Tetragonal Fe2Co4AlGa from first principles

This crystal was derived from FeCo2Ga (Fm-3m) by making a 1 + 1 superlattice of Ga and Al (001) planes.

Structure relaxed by r2SCAN in the program VASP. Also run on that structure: PBEsol+SOC (VASP). Relaxed separately: PBEsol (VASP) and the machine-learned potential MACE-MPA-0.

Computing times, on virtual CPUs of a shared Intel Xeon server
Method | k-points | One run
r2SCAN (VASP) | 9×9×6 | not given
r2SCAN (GPAW) | 9×9×6 | 4.3 min on 8 CPUs
PBEsol (VASP) | 9×9×6 | not given
PBEsol+SOC (VASP) | 9×9×6 | not given
TASK (VASP) | 9×9×6 | not given
SCAN (VASP) | 9×9×6 | not given
HSE06 (VASP) | 8×8×6 | not given
MACE-MPA-0 | n/a | under 1 s on 1 CPU
PBEsol+DMFT (w2dynamics) | 10×10×6 | not given
One run is the wall time to compute the 8-atom cell from scratch, at fixed geometry with those k-points, plus any analysis of its bands, orbitals and charges, which differs between methods. HSE06 (VASP) takes its exact exchange from every second k-point along each axis. DMFT's k-points and times are for primitive cells, which can have fewer atoms, and one run covers its bands and all the iterations of its loop.

The density of states is a broadened average over interpolated bands, and can be 20% or more from the value at the Fermi level itself. Bulk Fe2Co4AlGa (1 + 1 superlattice) was computed with parallel spins. At its relaxed geometry under PBEsol, one antiparallel start ends about 90 meV per magnetic atom higher, and no other order was tried.

data_Fe2Co4AlGa
_symmetry_space_group_name_H-M 'P4/mmm'
_symmetry_Int_Tables_number 123
_cell_length_a 4
_cell_length_b 4
_cell_length_c 5.672
_cell_angle_alpha 90
_cell_angle_beta 90
_cell_angle_gamma 90
loop_
_atom_site_label
_atom_site_fract_x
_atom_site_fract_y
_atom_site_fract_z
Fe1 0 0 0
Fe2 0.5 0.5 0.5
Co1 0 0.5 0.249
Al1 0.5 0.5 0
Ga1 0 0 0.5

At 0 K, MACE-MPA-0 finds no imaginary vibration in a supercell of 64 atoms.

Formation energy (eV/atom): r2SCAN gives −0.350, PBEsol gives −0.300, MACE-MPA-0 gives −0.290
Spin moment per atom (μB): r2SCAN gives 1.26, PBEsol gives 1.24, PBEsol+SOC gives 1.24
Volume per atom (Å³): r2SCAN gives 11.34, PBEsol gives 11.15, MACE-MPA-0 gives 11.75
Bulk modulus (GPa): MACE-MPA-0 gives 214
Density of states within 0.4 eV of E_F (states/eV per atom): r2SCAN gives 0.42, PBEsol gives 0.50, PBEsol+SOC gives 0.51

It has no band gap in r2SCAN, and the states at the Fermi level are mainly Co d. It has none in HSE06 either. Dynamical mean-field theory (PBEsol+DMFT in w2dynamics; U = 7.3 eV and J = 0.88 eV on Co d; U = 6.6 eV and J = 0.82 eV on Fe d) describes the paramagnet at 600 K. Such results depend on U and J. The paramagnet is a bad metal, in which d electrons of Fe scatter too strongly to form quasiparticles, so it has no mass enhancement. It has unscreened d moments of up to 2.6 μB.